Relaxed structures: Ge7Si3

In Ge7Si3, one Si atom in 9 (site 2 of 3) was replaced by P, As or Bi. All runs used one cell of 30 atoms, in which the atoms and the lattice relaxed.

Ge7Si3 (Cm), relaxed in PBEsol (GPAW):
{"group": "Cm", "cell": {"a": 6.869, "b": 3.968, "c": 16.321, "beta": 98.02}, "sites": [["Ge", "2a", 0.0515, 0.5, 0.6546], ["Ge", "2a", 0.1502, 0, 0.4507], ["Ge", "2a", 0.2008, 0, 0.6024], ["Ge", "2a", 0.249, 0.5, 0.2471], ["Ge", "2a", 0.2996, 0.5, 0.3988], ["Ge", "2a", 0.3984, 0, 0.1949], ["Ge", "2a", 0.4504, 0.5, 0.8516], ["Si", "2a", 0.0004, 0, 0.0009], ["Si", "2a", 0.1009, 0.5, 0.803], ["Si", "2a", 0.3487, 0, 0.046]]}

P substituting for Si (site 2 of 3) in Ge7Si3 (Cm), 1 in 9, relaxed in PBEsol (GPAW):
30
Lattice="5.9659 -3.4444 0.0092 5.958 3.4308 0.0046 -1.97 1.1374 16.0784" pbc="T T T"
Ge -0.007 0.004 2.376
Ge 3.978 -0.024 2.378
Ge 7.968 -0.002 2.383
Si 5.972 -1.149 3.147
Si 3.974 2.278 3.143
Si 1.984 -1.145 3.15
Ge 5.977 -1.154 5.548
Ge 3.98 2.276 5.544
Ge 1.993 -1.151 5.554
Ge 3.987 -2.302 6.38
Ge 1.991 1.144 6.392
Ge 5.963 1.134 6.396
Ge 3.993 -2.306 8.841
Ge 1.996 1.145 8.847
Ge 5.965 1.13 8.851
Ge 0.016 -0.009 9.68
Ge 3.971 -0.016 9.684
Ge 7.958 -0.001 9.689
Ge 0.007 -0.004 12.138
Ge 3.997 -0.013 12.141
Ge 7.968 -0.024 12.145
Ge 1.998 -1.154 12.972
Ge 5.978 -1.158 12.962
Ge 3.984 2.277 12.958
Si 5.988 -1.159 15.349
Si 3.99 2.269 15.344
P 2.01 -1.161 15.38
Si 3.998 -2.308 16.059
Si 2.003 1.128 16.053
Si 5.982 1.132 16.058

As substituting for Si (site 2 of 3) in Ge7Si3 (Cm), 1 in 9, relaxed in PBEsol (GPAW):
30
Lattice="5.9863 -3.4562 0.0068 5.9777 3.4413 0.0034 -1.9815 1.144 16.125" pbc="T T T"
Si 7.905 -0.049 0.01
Si 3.987 0.076 0.006
Ge 0.004 -0.002 2.402
Ge 3.991 -0.009 2.407
Ge 7.981 -0.011 2.41
Si 1.996 -1.152 3.169
Si 5.984 -1.158 3.169
Si 3.986 2.294 3.166
Ge 2.004 -1.157 5.572
Ge 5.989 -1.161 5.572
Ge 3.991 2.291 5.568
Ge 3.996 -2.307 6.408
Ge 1.996 1.146 6.403
Ge 5.983 1.14 6.407
Ge 4 -2.309 8.867
Ge 2 1.144 8.86
Ge 5.987 1.137 8.864
Ge 0.009 -0.005 9.693
Ge 3.99 -0.009 9.696
Ge 7.98 -0.009 9.699
Ge -0.003 0.002 12.152
Ge 4.014 -0.005 12.152
Ge 7.99 -0.033 12.156
Ge 2.003 -1.156 12.932
Ge 5.994 -1.16 12.991
Ge 3.993 2.287 12.988
As 2.013 -1.162 15.427
Si 6.005 -1.159 15.388
Si 3.997 2.276 15.384
Si -1.908 1.102 16.123

Bi substituting for Si (site 2 of 3) in Ge7Si3 (Cm), 1 in 9, relaxed in PBEsol (GPAW):
30
Lattice="6.0393 -3.4868 0.0063 6.0304 3.4713 0.0031 -2.0002 1.1548 16.2239" pbc="T T T"
Si 0.229 -0.132 0.077
Si 7.813 -0.145 0.09
Si 4.023 0.264 0.087
Ge 0.027 -0.016 2.475
Ge 4.029 0.019 2.482
Ge 8.028 -0.027 2.485
Si 2.028 -1.171 3.215
Si 6.024 -1.177 3.228
Si 4.022 2.33 3.225
Ge 2.032 -1.173 5.617
Ge 6.029 -1.178 5.634
Ge 4.026 2.326 5.631
Ge 2.013 1.15 6.424
Ge 6.041 1.153 6.427
Ge 4.025 -2.324 6.467
Ge 4.024 -2.323 8.919
Ge 2.018 1.142 8.887
Ge 6.05 1.153 8.89
Ge -0.005 0.003 9.71
Ge 4.041 0.005 9.715
Ge 8.047 -0.031 9.718
Ge 8.057 -0.057 12.18
Ge -0.02 0.011 12.173
Ge 4.069 0.009 12.176
Ge 2.023 -1.168 12.817
Ge 4.029 2.31 13.047
Ge 6.044 -1.173 13.05
Bi 2.028 -1.171 15.524
Si 6.055 -1.172 15.474
Si 4.033 2.3 15.471
